Crystal record: AgZrTa (Cmme)

AgZrTa was derived from MgZrTa (Cmme) by replacing Mg by Ag.

How was it computed?
Our DFT code relaxed the cell in PBEsol, with our DFT code's soft PAW datasets, plane waves to 420 eV, Gaussian smearing of 0.1 eV. A copy was also relaxed with the machine-learned potential PET-OMAD-S.

Computing times, on virtual CPUs of a shared AMD EPYC server
Method | k-points | One run
PBEsol (our DFT code) | 14×14×3 | 58 s on 1 CPU
r2SCAN (our DFT code) | 14×14×3 | 48 s on 1 CPU
TM (VASP) | 14×14×3 | not given
HSE06 (our DFT code) | 11×11×3 | 1.7 min on 6 CPUs
HSE12 (our DFT code) | 11×11×3 | 1.9 min on 6 CPUs
PET-OMAD-S | n/a | under 1 s on 1 CPU
One run is the wall time to compute the 6-atom cell from scratch, at fixed geometry with those k-points, plus any analysis of its bands, orbitals and charges, which differs between methods.

The plasma energy is the unscreened one, from the bands' slopes on the Fermi surface, which was sampled on a fine grid of its own, and not on the k-mesh. It is not the plasmon's energy, which is shifted by transitions between bands. Among metals that have been measured, Drude fits to optical data mostly come within 10% of such values for simple and noble metals. They are up to about 40% lower for transition metals and their compounds, and lower still for strongly correlated ones. The mean over directions is a root mean square. Spin-orbit coupling can matter with Ta: in tests on metals with 5d elements, it lowered the plasma energy by 5% typically and 17% at most. The product ρλ of resistivity and mean free path follows from the Fermi surface alone, which was sampled on a fine grid of its own, and not on the k-mesh. It assumes one mean free path λ for all electrons, and gives neither ρ nor λ by itself. The smaller it is, the less resistivity a thin film's or wire's surfaces add. As a guide to real films it is rough: among metals that have been measured, fits to resistivity against thickness match it for some, and are larger for most, at times tenfold. The mean over directions is a harmonic one. Spin-orbit coupling can matter with Ta: in tests on W and Pt, it raised ρλ by 10 to 25%.

What does the calculation predict?
Property | PBEsol | PET-OMAD-S
Formation energy (eV/atom) | 0.017 | 0.008
Volume per atom (Å³) | 18.65 | 18.58
Drude plasma energy (mean over directions), in eV | 4.39 | n/a
Resistivity times mean free path, ρλ (mean over directions), in 10⁻¹⁶ Ω m² | 11.3 | n/a

It has no band gap in PBEsol, and the states at the Fermi level are mainly Zr d and Ta d. It has none in HSE06 or HSE12 either.

What is known of its stability?
At 0 K, PBEsol finds no imaginary vibration in a supercell of 300 atoms.

Where are the atoms?
Orthorhombic, Cmme (No. 67), with a = 3.571 Å, b = 4.612 Å, c = 13.590 Å
Ag 4g (0, 3/4, 0.0783)
Zr 4g (0, 1/4, 0.2491)
Ta 4g (0, 1/4, 0.5804)